Relaxed structures: AlB5N6

Hydrostatic pressure was applied to AlB5N6. The atoms and the lattice relaxed at each pressure.

AlB5N6 (Amm2), unstable to distortion according to a learned potential, relaxed in rev-vdW-DF2 (VASP):
{"group": "Amm2", "cell": {"a": 6.607, "b": 2.593, "c": 13.764}, "sites": [["Al", "2a", 0, 0, 0.326], ["B", "2a", 0, 0, 0.0027], ["B", "2a", 0, 0, 0.6531], ["B", "2b", 0.5, 0, 0.005], ["B", "2b", 0.5, 0, 0.3392], ["B", "2b", 0.5, 0, 0.6711], ["N", "2a", 0, 0, 0.2008], ["N", "2a", 0, 0, 0.5516], ["N", "2a", 0, 0, 0.9025], ["N", "2b", 0.5, 0, 0.1159], ["N", "2b", 0.5, 0, 0.4493], ["N", "2b", 0.5, 0, 0.7829]]}

AlB5N6 (Amm2), at 1.5 GPa, relaxed in rev-vdW-DF2 (VASP):
{"group": "Amm2", "cell": {"a": 6.367, "b": 2.588, "c": 13.746}, "sites": [["Al", "2a", 0, 0, 0.6739], ["B", "2a", 0, 0, 0.3467], ["B", "2a", 0, 0, 0.9971], ["B", "2b", 0.5, 0, 0.3292], ["B", "2b", 0.5, 0, 0.6609], ["B", "2b", 0.5, 0, 0.9952], ["N", "2a", 0, 0, 0.0972], ["N", "2a", 0, 0, 0.4482], ["N", "2a", 0, 0, 0.799], ["N", "2b", 0.5, 0, 0.2173], ["N", "2b", 0.5, 0, 0.5509], ["N", "2b", 0.5, 0, 0.8844]]}

AlB5N6 (Amm2), at 3 GPa, relaxed in rev-vdW-DF2 (VASP):
{"group": "Amm2", "cell": {"a": 6.198, "b": 2.584, "c": 13.728}, "sites": [["Al", "2a", 0, 0, 0.6738], ["B", "2a", 0, 0, 0.3465], ["B", "2a", 0, 0, 0.997], ["B", "2b", 0.5, 0, 0.3294], ["B", "2b", 0.5, 0, 0.6609], ["B", "2b", 0.5, 0, 0.9953], ["N", "2a", 0, 0, 0.0971], ["N", "2a", 0, 0, 0.4481], ["N", "2a", 0, 0, 0.7989], ["N", "2b", 0.5, 0, 0.2175], ["N", "2b", 0.5, 0, 0.551], ["N", "2b", 0.5, 0, 0.8845]]}

AlB5N6 (Amm2), at 4.5 GPa, relaxed in rev-vdW-DF2 (VASP):
{"group": "Amm2", "cell": {"a": 6.068, "b": 2.58, "c": 13.711}, "sites": [["Al", "2a", 0, 0, 0.6737], ["B", "2a", 0, 0, 0.3464], ["B", "2a", 0, 0, 0.9968], ["B", "2b", 0.5, 0, 0.3296], ["B", "2b", 0.5, 0, 0.6609], ["B", "2b", 0.5, 0, 0.9955], ["N", "2a", 0, 0, 0.0969], ["N", "2a", 0, 0, 0.4479], ["N", "2a", 0, 0, 0.7988], ["N", "2b", 0.5, 0, 0.2176], ["N", "2b", 0.5, 0, 0.5512], ["N", "2b", 0.5, 0, 0.8847]]}

AlB5N6 (Amm2), at 6 GPa, relaxed in rev-vdW-DF2 (VASP):
{"group": "Amm2", "cell": {"a": 5.96, "b": 2.576, "c": 13.696}, "sites": [["Al", "2a", 0, 0, 0.6736], ["B", "2a", 0, 0, 0.3462], ["B", "2a", 0, 0, 0.9967], ["B", "2b", 0.5, 0, 0.3298], ["B", "2b", 0.5, 0, 0.6609], ["B", "2b", 0.5, 0, 0.9956], ["N", "2a", 0, 0, 0.0967], ["N", "2a", 0, 0, 0.4478], ["N", "2a", 0, 0, 0.7987], ["N", "2b", 0.5, 0, 0.2177], ["N", "2b", 0.5, 0, 0.5513], ["N", "2b", 0.5, 0, 0.8849]]}
